Relaxed structures: Mg2Pt

Films of Mg2Pt with (101) faces were cut to different thicknesses. Each has the bulk's composition, and bare surfaces. The in-plane lattice was held at the bulk's, and all atoms relaxed.

Mg2Pt (I4/mcm), relaxed in r2SCAN:
{"group": "I4/mcm", "cell": {"a": 6.313, "c": 5.645}, "sites": [["Mg", "8h", 0.1833, 0.3167, 0.5], ["Pt", "4a", 0, 0, 0.25]]}

Mg2Pt (I4/mcm), relaxed in PBEsol:
{"group": "I4/mcm", "cell": {"a": 6.318, "c": 5.606}, "sites": [["Mg", "8h", 0.1821, 0.3179, 0.5], ["Pt", "4a", 0, 0, 0.25]]}

Mg2Pt (I4/mcm), relaxed in r2SCAN+SOC:
{"group": "I4/mcm", "cell": {"a": 6.322, "c": 5.617}, "sites": [["Mg", "8h", 0.1834, 0.3166, 0.5], ["Pt", "4a", 0, 0, 0.25]]}

The (101) surface of Mg2Pt (I4/mcm), 6.3 Å film, relaxed in r2SCAN:
9
Lattice="5.2816 -0.0084 0 -1.5004 5.064 0 0 0 17.7628" pbc="T T F"
Mg 3.322 2.968 6.527
Mg 1.03 0.759 6.838
Pt 0.596 3.396 6.923
Mg 1.952 4.938 8.565
Pt 2.217 2.247 8.881
Mg -0.408 2.761 9.198
Pt 3.777 1.016 10.839
Mg 1.126 0.688 10.925
Mg 2.597 3.51 11.236

The (101) surface of Mg2Pt (I4/mcm), 6.3 Å film, relaxed in PBEsol:
9
Lattice="5.2739 0.0001 0 -1.4901 5.059 0 0 0 17.7628" pbc="T T F"
Mg 3.339 2.95 6.519
Mg 1.029 0.738 6.86
Pt 0.625 3.377 6.933
Mg 1.992 4.945 8.549
Pt 2.218 2.25 8.881
Mg -0.407 2.795 9.214
Pt 3.749 1.04 10.829
Mg 1.104 0.682 10.903
Mg 2.573 3.522 11.244

The (101) surface of Mg2Pt (I4/mcm), 6.3 Å film, relaxed in r2SCAN+SOC:
9
Lattice="5.2794 -0.0011 0 -1.4928 5.064 0 0 0 17.7628" pbc="T T F"
Mg 3.332 2.975 6.527
Mg 1.045 0.755 6.833
Pt 0.611 3.388 6.928
Mg 1.953 4.938 8.569
Pt 2.219 2.25 8.881
Mg -0.407 2.755 9.194
Pt 3.765 1.029 10.835
Mg 1.116 0.701 10.93
Mg 2.6 3.523 11.236

The (101) surface of Mg2Pt (I4/mcm), 10.5 Å film, relaxed in r2SCAN:
15
Lattice="5.2816 -0.0084 0 -1.5004 5.064 0 0 0 21.9563" pbc="T T F"
Mg 3.316 3.018 6.514
Mg 1.023 0.781 6.861
Pt 0.592 3.426 6.933
Mg 1.962 4.969 8.602
Pt 2.212 2.255 8.857
Mg -0.447 2.781 9.196
Mg 1.072 0.602 10.708
Pt 3.709 1.126 10.978
Mg 2.451 3.512 11.248
Mg -0.311 2.68 12.76
Pt 5.214 0.009 13.1
Mg 2.607 0.544 13.354
Pt 0.013 3.859 15.024
Mg 2.636 3.516 15.095
Mg 0.353 1.292 15.443

The (101) surface of Mg2Pt (I4/mcm), 10.5 Å film, relaxed in PBEsol:
15
Lattice="5.2739 0.0001 0 -1.4901 5.059 0 0 0 21.9563" pbc="T T F"
Mg 3.344 3 6.516
Mg 1.042 0.757 6.869
Pt 0.632 3.402 6.951
Mg 2.002 4.964 8.602
Pt 2.223 2.247 8.867
Mg -0.434 2.782 9.213
Mg 1.071 0.586 10.697
Pt 3.702 1.127 10.978
Mg 2.437 3.509 11.259
Mg -0.306 2.686 12.743
Pt 5.195 0.025 13.089
Mg 2.59 0.58 13.354
Pt -0.012 3.884 15.005
Mg 2.609 3.53 15.087
Mg 0.326 1.313 15.441

The (101) surface of Mg2Pt (I4/mcm), 10.5 Å film, relaxed in r2SCAN+SOC:
15
Lattice="5.2794 -0.0011 0 -1.4928 5.064 0 0 0 21.9563" pbc="T T F"
Mg 3.338 3.021 6.518
Mg 1.053 0.77 6.848
Pt 0.618 3.411 6.942
Mg 1.97 4.965 8.608
Pt 2.221 2.251 8.857
Mg -0.438 2.768 9.198
Mg 1.074 0.603 10.712
Pt 3.707 1.129 10.978
Mg 2.454 3.519 11.245
Mg -0.322 2.681 12.758
Pt 5.203 0.021 13.099
Mg 2.598 0.548 13.348
Pt -0.004 3.875 15.015
Mg 2.62 3.546 15.108
Mg 0.347 1.311 15.438

The (101) surface of Mg2Pt (I4/mcm), 14.7 Å film, relaxed in r2SCAN:
21
Lattice="5.2816 -0.0084 0 -1.5004 5.064 0 0 0 26.1498" pbc="T T F"
Mg 3.316 3.036 6.505
Mg 1.025 0.794 6.848
Pt 0.591 3.439 6.923
Mg 1.956 4.983 8.6
Pt 2.209 2.268 8.845
Mg -0.451 2.785 9.186
Mg 1.074 0.617 10.688
Pt 3.713 1.137 10.985
Mg 2.451 3.516 11.235
Mg -0.313 2.709 12.793
Pt 5.206 0.013 13.075
Mg 2.57 0.552 13.357
Mg 2.564 3.432 14.915
Pt -0.075 3.97 15.165
Mg 0.171 1.292 15.462
Mg 2.682 0.442 16.963
Pt 1.434 2.847 17.305
Mg 4.11 3.372 17.55
Pt 3.015 1.626 19.227
Mg 0.355 1.296 19.302
Mg 1.858 4.126 19.645

The (101) surface of Mg2Pt (I4/mcm), 14.7 Å film, relaxed in PBEsol:
21
Lattice="5.2739 0.0001 0 -1.4901 5.059 0 0 0 26.1498" pbc="T T F"
Mg 3.356 3.011 6.517
Mg 1.056 0.764 6.865
Pt 0.643 3.41 6.95
Mg 2.008 4.972 8.608
Pt 2.233 2.254 8.864
Mg -0.425 2.778 9.212
Mg 1.084 0.595 10.688
Pt 3.717 1.131 10.994
Mg 2.45 3.505 11.251
Mg -0.3 2.703 12.789
Pt 5.196 0.018 13.075
Mg 2.561 0.563 13.361
Mg 2.554 3.428 14.899
Pt -0.082 3.972 15.156
Mg 0.148 1.295 15.462
Mg 2.669 0.464 16.938
Pt 1.415 2.866 17.286
Mg 4.085 3.419 17.541
Pt 2.972 1.668 19.2
Mg 0.318 1.317 19.285
Mg 1.823 4.158 19.633

The (101) surface of Mg2Pt (I4/mcm), 14.7 Å film, relaxed in r2SCAN+SOC:
21
Lattice="5.2794 -0.0011 0 -1.4928 5.064 0 0 0 26.1498" pbc="T T F"
Mg 3.342 3.038 6.514
Mg 1.059 0.781 6.844
Pt 0.622 3.422 6.938
Mg 1.972 4.977 8.611
Pt 2.223 2.263 8.852
Mg -0.438 2.771 9.193
Mg 1.083 0.614 10.694
Pt 3.718 1.135 10.99
Mg 2.46 3.516 11.239
Mg -0.313 2.706 12.794
Pt 5.203 0.018 13.075
Mg 2.567 0.552 13.356
Mg 2.561 3.441 14.911
Pt -0.079 3.975 15.16
Mg 0.166 1.299 15.456
Mg 2.665 0.45 16.956
Pt 1.426 2.859 17.297
Mg 4.1 3.385 17.539
Pt 2.989 1.651 19.212
Mg 0.333 1.324 19.306
Mg 1.853 4.152 19.636

The (101) surface of Mg2Pt (I4/mcm), 18.9 Å film, relaxed in r2SCAN:
27
Lattice="5.2816 -0.0084 0 -1.5004 5.064 0 0 0 30.3433" pbc="T T F"
Mg 3.312 3.042 6.5
Mg 1.015 0.806 6.855
Pt 0.59 3.452 6.921
Mg 1.961 4.994 8.593
Pt 2.204 2.279 8.841
Mg -0.455 2.806 9.189
Mg 1.071 0.619 10.673
Pt 3.711 1.143 10.976
Mg 2.442 3.521 11.233
Mg -0.31 2.721 12.787
Pt 5.202 0.022 13.064
Mg 2.562 0.561 13.352
Mg 2.563 3.438 14.892
Pt -0.075 3.976 15.172
Mg 0.163 1.291 15.451
Mg 2.686 0.469 16.991
Pt 1.422 2.849 17.279
Mg 4.069 3.388 17.557
Mg 0.277 1.198 19.11
Pt 2.919 1.735 19.367
Mg 1.662 4.118 19.67
Mg 4.191 3.273 21.154
Pt 4.434 0.611 21.503
Mg 1.826 1.154 21.75
Pt -0.767 4.466 23.422
Mg 1.857 4.118 23.488
Mg -0.428 1.897 23.843

The (101) surface of Mg2Pt (I4/mcm), 18.9 Å film, relaxed in PBEsol:
27
Lattice="5.2739 0.0001 0 -1.4901 5.059 0 0 0 30.3433" pbc="T T F"
Mg 3.373 2.999 6.52
Mg 1.067 0.76 6.879
Pt 0.662 3.406 6.954
Mg 2.032 4.968 8.61
Pt 2.248 2.251 8.867
Mg -0.409 2.786 9.222
Mg 1.1 0.584 10.681
Pt 3.734 1.125 10.991
Mg 2.459 3.498 11.256
Mg -0.28 2.707 12.791
Pt 5.208 0.017 13.071
Mg 2.57 0.565 13.365
Mg 2.564 3.427 14.887
Pt -0.071 3.972 15.172
Mg 0.152 1.286 15.456
Mg 2.679 0.484 16.979
Pt 1.408 2.859 17.272
Mg 4.049 3.413 17.552
Mg 0.251 1.206 19.087
Pt 2.888 1.758 19.352
Mg 1.623 4.137 19.662
Mg 4.162 3.312 21.121
Pt 4.387 0.651 21.476
Mg 1.781 1.212 21.734
Pt -0.82 4.514 23.39
Mg 1.801 4.155 23.464
Mg -0.487 1.941 23.823

The (101) surface of Mg2Pt (I4/mcm), 18.9 Å film, relaxed in r2SCAN+SOC:
27
Lattice="5.2794 -0.0011 0 -1.4928 5.064 0 0 0 30.3433" pbc="T T F"
Mg 3.337 3.05 6.508
Mg 1.054 0.793 6.843
Pt 0.619 3.433 6.937
Mg 1.973 4.986 8.609
Pt 2.219 2.273 8.849
Mg -0.442 2.786 9.195
Mg 1.081 0.619 10.686
Pt 3.718 1.141 10.986
Mg 2.455 3.521 11.238
Mg -0.31 2.716 12.793
Pt 5.203 0.026 13.07
Mg 2.564 0.556 13.354
Mg 2.568 3.445 14.894
Pt -0.071 3.977 15.172
Mg 0.167 1.294 15.449
Mg 2.675 0.472 16.989
Pt 1.422 2.855 17.273
Mg 4.067 3.389 17.55
Mg 0.271 1.207 19.105
Pt 2.911 1.744 19.357
Mg 1.663 4.132 19.657
Mg 4.171 3.283 21.149
Pt 4.42 0.626 21.494
Mg 1.813 1.158 21.734
Pt -0.787 4.485 23.406
Mg 1.837 4.155 23.501
Mg -0.43 1.919 23.835
